Computed properties of AgCu5Sn2 (Pm)

The starting structure is that of Cu3Sn (Pmmn), with 1/6 of the Cu replaced by Ag in one ordered arrangement.

VASP relaxed the cell in LDA, with PBE PAW potentials (Cu, Ag, Sn_d), a 500 eV cutoff, Gaussian smearing of 0.1 eV. A copy was also relaxed with the machine-learned potential PET-OMAD-S.

Computing times, on virtual CPUs of a shared server
Method | k-points | One run
LDA (VASP) | 8×9×7 | 3.6 min on 6 CPUs
PET-OMAD-S | n/a | under 1 s on 1 CPU
One run is the wall time to compute the 8-atom cell from scratch, at fixed geometry with those k-points, plus any analysis of its bands, orbitals and charges, which differs between methods.

The density of states is a broadened average over interpolated bands, and can be 20% or more from the value at the Fermi level itself. The k-mesh alone can make changes of about 3% in the density of states, so its trend here is hardly resolved.

The crystal is monoclinic, Pm (No. 6), with a = 4.829 Å, b = 4.282 Å, c = 5.479 Å, β = 91.1°. Its sites are Cu 1b (0.697, 1/2, 0.000), 1a (0.851, 0, 0.246), 1b (0.141, 1/2, 0.258), 1b (0.177, 1/2, 0.751), 1a (0.303, 0, 0.499); Ag 1a (0.844, 0, 0.748); Sn 1b (0.645, 1/2, 0.483), 1a (0.343, 0, 0.014).

At 0 K, PET-OMAD-S finds no imaginary vibration in a supercell of 64 atoms.

Method | Formation energy (eV/atom) | Volume per atom (Å³) | Bulk modulus (GPa) | Density of states at E_F (states/eV per atom)
LDA | 0.020 | 14.16 | n/a | 0.26
PET-OMAD-S | 0.008 | 14.57 | 109 | n/a

It has no band gap in LDA.